Computed properties of Ta2SiGe (Imm2)

The starting structure is that of TiSi (Pmm2), with Ti replaced by Ta and half of the Si replaced by Ge in one ordered arrangement.

Method
The geometry is from PBE (420 eV cutoff) under symmetry constraints. Values from the machine-learned potential PET-OMat-S follow a separate relaxation.

Computing times, on virtual CPUs of a shared Intel Xeon (Granite Rapids) server
Method | k-points | One run
PBE | 13×13×13 | 3.6 min on 1 CPU
r2SCAN | 13×13×13 | 2.2 min on 1 CPU
PET-OMat-S | n/a | under 1 s on 1 CPU
One run is the wall time to compute the 4-atom cell from scratch, at fixed geometry with those k-points, plus any analysis of its bands, orbitals and charges, which differs between methods.

The density of states is a broadened average over interpolated bands, and can be 20% or more from the value at the Fermi level itself. The Fermi velocity is from interpolated bands, which at times puts it 10 to 20% too low.

Structure
The crystal is orthorhombic (Imm2). Its primitive cell in JSON:
{"lattice_angstrom": [[2.5391, 1.6158, -4.0403], [2.5393, -1.6158, 4.0402], [-2.5393, -1.6158, -4.0402]], "species": ["Si", "Ge", "Ta", "Ta"], "fractional": [[0.6037, 0.3537, 0.25], [0.145, 0.395, 0.75], [0.5342, 0.0242, 0.51], [0.0142, 0.0242, 0.99]]}

Properties
Property | PBE | PET-OMat-S
Formation energy (eV/atom) | −0.208 | −0.207
Volume per atom (Å³) | 16.58 | 16.60
Bulk modulus (GPa) | n/a | 172
Density of states at E_F (states/eV per atom) | 0.38 | n/a
Mean Fermi velocity (10⁵ m/s) | 5.7 | n/a

It has no band gap in PBE, and the states at the Fermi level are mainly Ta d.

Stability
At 0 K, PET-OMat-S finds no imaginary vibration in a supercell of 32 atoms.